Relaxed structures: Hg2Ge2PAs3

The P and As atoms of Hg2Ge2PAs3 were arranged in different patterns on the sites that they share. All patterns used one cell of 16 atoms with 8 of these sites, and the atoms and the lattice relaxed.

Hg2Ge2PAs3 (P1), C2 order with 50% unlike pairs, relaxed in r2SCAN (VASP):
16
Lattice="6.3233 -2.9657 0.0058 3.6196 2.9663 5.2531 -2.707 -5.938 5.2522" pbc="T T T"
Hg 4.401 -2.967 0.77
As 2.405 -1.388 1.438
Ge 0.549 -2.883 1.982
P 4.974 -4.607 2.632
Ge 3.079 -5.854 3.281
Ge 3.081 0.081 3.279
As 1.217 -4.365 3.815
As 7.542 -1.396 3.819
Hg 5.522 -2.956 4.484
As 3.613 -7.205 5.263
As 3.615 -1.27 5.261
Hg 1.696 -2.97 6.019
As 6.023 -4.357 6.694
Ge 4.167 -5.851 7.238
P 2.268 -4.61 7.881
Hg 2.817 -2.959 9.734

Hg2Ge2PAs3 (P1), C2 order with 50% unlike pairs, relaxed in PBEsol (VASP):
16
Lattice="6.3181 -2.9504 0.0214 3.6297 2.9514 5.2419 -2.6919 -5.9074 5.225" pbc="T T T"
Hg 4.398 -2.95 0.79
As 2.412 -1.375 1.418
Ge 0.555 -2.87 1.972
P 4.977 -4.573 2.635
Ge 3.083 -5.825 3.276
Ge 3.085 0.08 3.274
As 1.221 -4.337 3.823
As 7.541 -1.383 3.843
Hg 5.532 -2.938 4.47
As 3.624 -1.288 5.249
As 3.622 -7.192 5.251
Hg 1.707 -2.953 6.013
As 6.04 -4.328 6.662
Ge 4.183 -5.823 7.217
P 2.287 -4.576 7.857
Hg 2.841 -2.941 9.693

Hg2Ge2PAs3 (P1), relaxed in PBEsol (VASP):
16
Lattice="6.3457 -2.9613 -0.0312 3.6458 2.9305 5.2051 -2.6721 -5.8934 5.2524" pbc="T T T"
Hg 4.333 -2.759 0.661
P 2.402 -1.358 1.448
Ge 0.623 -2.827 1.954
As 5.009 -4.464 2.554
Ge 3.093 0.074 3.208
Ge 3.101 -5.815 3.261
As 1.218 -4.347 3.805
As 7.59 -1.378 3.763
Hg 5.597 -2.88 4.534
As 3.698 -7.175 5.207
As 3.656 -1.26 5.205
Hg 1.754 -2.945 5.971
As 6.1 -4.357 6.631
Ge 4.216 -5.819 7.175
P 2.325 -4.565 7.829
Hg 2.89 -3.023 9.761

Hg2Ge2PAs3 (Pc), relaxed in PBEsol (VASP):
{"group": "Pc", "cell": {"a": 6.976, "b": 8.339, "c": 7.022, "beta": 106.97}, "sites": [["As", "2a", 0.1207, 0.1399, 0.1248], ["As", "2a", 0.1428, 0.3872, 0.6454], ["As", "2a", 0.6501, 0.1181, 0.6446], ["Ge", "2a", 0.2633, 0.376, 0.0097], ["Ge", "2a", 0.7543, 0.1293, 0.0109], ["Hg", "2a", 0.2603, 0.1229, 0.5127], ["Hg", "2a", 0.7482, 0.3895, 0.4914], ["P", "2a", 0.6161, 0.3602, 0.1164]]}

Hg2Ge2PAs3 (C2), C2 order with 42% unlike pairs, relaxed in r2SCAN (VASP):
{"group": "C2", "cell": {"a": 8.373, "b": 11.255, "c": 8.373, "beta": 90.3}, "sites": [["As", "4c", 0.0119, 0.8665, 0.2363], ["As", "4c", 0.2364, 0.6181, 0.4888], ["As", "4c", 0.2373, 0.1177, 0.9868], ["Ge", "2a", 0, 0.9928, 0], ["Ge", "2b", 0, 0.4891, 0.5], ["Ge", "4c", 0.2476, 0.2439, 0.7488], ["Hg", "2a", 0, 0.4852, 0], ["Hg", "2b", 0, 0.9927, 0.5], ["Hg", "4c", 0.2367, 0.2491, 0.248], ["P", "4c", 0.02, 0.3689, 0.733]]}

Hg2Ge2PAs3 (C2), C2 order with 42% unlike pairs, relaxed in PBEsol (VASP):
{"group": "C2", "cell": {"a": 8.332, "b": 11.264, "c": 8.328, "beta": 90.31}, "sites": [["As", "4c", 0.0099, 0.1304, 0.7377], ["As", "4c", 0.2378, 0.8823, 0.9904], ["As", "4c", 0.2391, 0.3815, 0.4885], ["Ge", "2a", 0, 0.7531, 0], ["Ge", "2b", 0, 0.2569, 0.5], ["Ge", "4c", 0.2478, 0.5079, 0.249], ["Hg", "2a", 0, 0.2568, 0], ["Hg", "2b", 0, 0.7485, 0.5], ["Hg", "4c", 0.2361, 0.5132, 0.7479], ["P", "4c", 0.0191, 0.633, 0.2346]]}
